Relaxed structures: VNi7

In VNi7, one V atom in 4 was replaced by Cr or W. All runs used one cell of 32 atoms, in which the atoms and the lattice relaxed.

Cr substituting for V in VNi7 (Fm-3m), 1 in 4, spin-polarized, relaxed in r2SCAN (doubtful):
{"group": "Pm-3m", "cell": {"a": 7.008}, "sites": [["Cr", "1a", 0, 0, 0], ["Ni", "1b", 0.5, 0.5, 0.5], ["Ni", "3d", 0, 0, 0.5], ["Ni", "12i", 0, 0.2527, 0.2527], ["Ni", "12j", 0.2505, 0.2505, 0.5], ["V", "3c", 0, 0.5, 0.5]]}

Cr substituting for V in VNi7 (Fm-3m), 1 in 4, spin-polarized, relaxed in PBEsol:
{"group": "Pm-3m", "cell": {"a": 6.965}, "sites": [["Cr", "1a", 0, 0, 0], ["Ni", "1b", 0.5, 0.5, 0.5], ["Ni", "3d", 0, 0, 0.5], ["Ni", "12i", 0, 0.2505, 0.2505], ["Ni", "12j", 0.2502, 0.2502, 0.5], ["V", "3c", 0, 0.5, 0.5]]}

W substituting for V in VNi7 (Fm-3m), 1 in 4, spin-polarized, relaxed in r2SCAN (doubtful):
{"group": "Pm-3m", "cell": {"a": 7.02}, "sites": [["Ni", "1b", 0.5, 0.5, 0.5], ["Ni", "3d", 0, 0, 0.5], ["Ni", "12i", 0, 0.2518, 0.2518], ["Ni", "12j", 0.2504, 0.2504, 0.5], ["V", "3c", 0, 0.5, 0.5], ["W", "1a", 0, 0, 0]]}

W substituting for V in VNi7 (Fm-3m), 1 in 4, spin-polarized, relaxed in PBEsol:
{"group": "Pm-3m", "cell": {"a": 6.991}, "sites": [["Ni", "1b", 0.5, 0.5, 0.5], ["Ni", "3d", 0, 0, 0.5], ["Ni", "12i", 0, 0.2519, 0.2519], ["Ni", "12j", 0.2505, 0.2505, 0.5], ["V", "3c", 0, 0.5, 0.5], ["W", "1a", 0, 0, 0]]}
